Relaxed structures: RuSi

In RuSi, one Ru atom in 16 was replaced by Tc, Rh or Re. All runs used one cell of 32 atoms, in which the atoms and the lattice relaxed.

RuSi (P213), relaxed in r2SCAN+D3(BJ):
{"group": "P2_13", "cell": {"a": 4.682}, "sites": [["Ru", "4a", 0.1308, 0.1308, 0.1308], ["Si", "4a", 0.1618, 0.3382, 0.6618]]}

Tc substituting for Ru in RuSi (P213), 1 in 16, relaxed in r2SCAN:
{"group": "R3", "cell": {"a": 13.319, "c": 8.152}, "sites": [["Ru", "9b", 0.0029, 0.6266, 0.1265], ["Ru", "9b", 0.0029, 0.1265, 0.1269], ["Ru", "9b", 0.04, 0.2106, 0.459], ["Ru", "9b", 0.1667, 0.8333, 0.9539], ["Ru", "9b", 0.169, 0.4597, 0.4602], ["Si", "3a", 0, 0, 0.9117], ["Si", "9b", 0.0541, 0.8579, 0.696], ["Si", "9b", 0.0541, 0.3579, 0.696], ["Si", "9b", 0.1367, 0.1121, 0.3635], ["Si", "9b", 0.1421, 0.696, 0.6956], ["Si", "9b", 0.1666, 0.3338, 0.2455], ["Tc", "3a", 0, 0, 0.6195]]}

Tc substituting for Ru in RuSi (P213), 1 in 16, relaxed in PBEsol:
{"group": "R3", "cell": {"a": 13.275, "c": 8.125}, "sites": [["Ru", "9b", 0, 0.5, 0.6192], ["Ru", "9b", 0.0037, 0.1269, 0.1273], ["Ru", "9b", 0.0039, 0.6271, 0.127], ["Ru", "9b", 0.0396, 0.2109, 0.4596], ["Ru", "9b", 0.1699, 0.4602, 0.4604], ["Si", "3a", 0, 0, 0.9113], ["Si", "9b", 0.0539, 0.3575, 0.6961], ["Si", "9b", 0.054, 0.8573, 0.6964], ["Si", "9b", 0.1367, 0.1125, 0.3634], ["Si", "9b", 0.1425, 0.6962, 0.6959], ["Si", "9b", 0.1666, 0.3337, 0.2449], ["Tc", "3a", 0, 0, 0.6184]]}

Tc substituting for Ru in RuSi (P213), 1 in 16, relaxed in r2SCAN+D3(BJ):
{"group": "R3", "cell": {"a": 13.252, "c": 8.111}, "sites": [["Ru", "9b", 0.0038, 0.127, 0.1273], ["Ru", "9b", 0.0039, 0.627, 0.1269], ["Ru", "9b", 0.0396, 0.2111, 0.4595], ["Ru", "9b", 0.1666, 0.8333, 0.9525], ["Ru", "9b", 0.1699, 0.4601, 0.4607], ["Si", "3a", 0, 0, 0.9113], ["Si", "9b", 0.0539, 0.3575, 0.6962], ["Si", "9b", 0.0539, 0.8575, 0.6961], ["Si", "9b", 0.1366, 0.1124, 0.3637], ["Si", "9b", 0.1426, 0.6963, 0.6958], ["Si", "9b", 0.1666, 0.3338, 0.2449], ["Tc", "3a", 0, 0, 0.6184]]}

Rh substituting for Ru in RuSi (P213), 1 in 16, spin-polarized, relaxed in r2SCAN:
{"group": "R3", "cell": {"a": 13.303, "c": 8.163}, "sites": [["Rh", "3a", 0, 0, 0.6186], ["Ru", "9b", 0, 0.5002, 0.6207], ["Ru", "9b", 0.0028, 0.6262, 0.126], ["Ru", "9b", 0.0033, 0.1266, 0.1268], ["Ru", "9b", 0.0397, 0.2096, 0.459], ["Ru", "9b", 0.1704, 0.4609, 0.4622], ["Si", "3a", 0, 0, 0.9124], ["Si", "9b", 0.0534, 0.3578, 0.6962], ["Si", "9b", 0.0551, 0.8581, 0.6958], ["Si", "9b", 0.1376, 0.1131, 0.3608], ["Si", "9b", 0.142, 0.696, 0.6957], ["Si", "9b", 0.1662, 0.3342, 0.2463]]}

Rh substituting for Ru in RuSi (P213), 1 in 16, spin-polarized, relaxed in PBEsol:
{"group": "R3", "cell": {"a": 13.258, "c": 8.134}, "sites": [["Rh", "3a", 0, 0, 0.1158], ["Ru", "9b", 0, 0.5002, 0.1196], ["Ru", "9b", 0.0035, 0.6265, 0.6264], ["Ru", "9b", 0.0041, 0.127, 0.6272], ["Ru", "9b", 0.0393, 0.2102, 0.9592], ["Ru", "9b", 0.1714, 0.4616, 0.9629], ["Si", "3a", 0, 0, 0.4112], ["Si", "9b", 0.0532, 0.3574, 0.1966], ["Si", "9b", 0.0547, 0.8579, 0.1959], ["Si", "9b", 0.1373, 0.1132, 0.8613], ["Si", "9b", 0.1424, 0.6962, 0.1961], ["Si", "9b", 0.1663, 0.3344, 0.7457]]}

Rh substituting for Ru in RuSi (P213), 1 in 16, spin-polarized, relaxed in r2SCAN+D3(BJ):
{"group": "R3", "cell": {"a": 13.235, "c": 8.121}, "sites": [["Rh", "3a", 0, 0, 0.6167], ["Ru", "9b", 0, 0.5002, 0.6196], ["Ru", "9b", 0.0035, 0.6266, 0.1264], ["Ru", "9b", 0.0041, 0.127, 0.1272], ["Ru", "9b", 0.0393, 0.2101, 0.4594], ["Ru", "9b", 0.1713, 0.4614, 0.4627], ["Si", "3a", 0, 0, 0.9116], ["Si", "9b", 0.0532, 0.3574, 0.6964], ["Si", "9b", 0.0548, 0.8578, 0.696], ["Si", "9b", 0.1374, 0.1133, 0.3611], ["Si", "9b", 0.1424, 0.6962, 0.696], ["Si", "9b", 0.1663, 0.3342, 0.2457]]}

Re substituting for Ru in RuSi (P213), 1 in 16, relaxed in r2SCAN:
{"group": "R3", "cell": {"a": 13.328, "c": 8.154}, "sites": [["Re", "3a", 0, 0, 0.6198], ["Ru", "9b", 0, 0.5001, 0.6205], ["Ru", "9b", 0.0028, 0.1266, 0.1269], ["Ru", "9b", 0.0032, 0.6266, 0.1266], ["Ru", "9b", 0.0397, 0.2104, 0.459], ["Ru", "9b", 0.1684, 0.4593, 0.4599], ["Si", "3a", 0, 0, 0.9134], ["Si", "9b", 0.0001, 0.4995, 0.9123], ["Si", "9b", 0.0541, 0.358, 0.6958], ["Si", "9b", 0.0547, 0.8572, 0.696], ["Si", "9b", 0.1368, 0.1123, 0.3631], ["Si", "9b", 0.1421, 0.696, 0.6954]]}

Re substituting for Ru in RuSi (P213), 1 in 16, relaxed in PBEsol:
{"group": "R3", "cell": {"a": 13.283, "c": 8.128}, "sites": [["Re", "3a", 0, 0, 0.6187], ["Ru", "9b", 0.0001, 0.5, 0.6192], ["Ru", "9b", 0.0036, 0.127, 0.1273], ["Ru", "9b", 0.0043, 0.6272, 0.1272], ["Ru", "9b", 0.0392, 0.2105, 0.4597], ["Ru", "9b", 0.1694, 0.4599, 0.46], ["Si", "3a", 0, 0, 0.913], ["Si", "9b", 0.0002, 0.4997, 0.9117], ["Si", "9b", 0.0539, 0.3575, 0.6959], ["Si", "9b", 0.0546, 0.8565, 0.6966], ["Si", "9b", 0.1369, 0.1128, 0.3628], ["Si", "9b", 0.1424, 0.6961, 0.6956]]}

Re substituting for Ru in RuSi (P213), 1 in 16, relaxed in r2SCAN+D3(BJ):
{"group": "R3", "cell": {"a": 13.261, "c": 8.113}, "sites": [["Re", "3a", 0, 0, 0.6188], ["Ru", "9b", 0.0001, 0.5001, 0.6191], ["Ru", "9b", 0.0037, 0.127, 0.1274], ["Ru", "9b", 0.0041, 0.6271, 0.127], ["Ru", "9b", 0.0392, 0.2108, 0.4595], ["Ru", "9b", 0.1693, 0.4597, 0.4604], ["Si", "3a", 0, 0, 0.913], ["Si", "9b", 0.0001, 0.4995, 0.9117], ["Si", "9b", 0.0538, 0.3576, 0.696], ["Si", "9b", 0.0546, 0.8568, 0.6962], ["Si", "9b", 0.1367, 0.1126, 0.3633], ["Si", "9b", 0.1425, 0.6963, 0.6956]]}
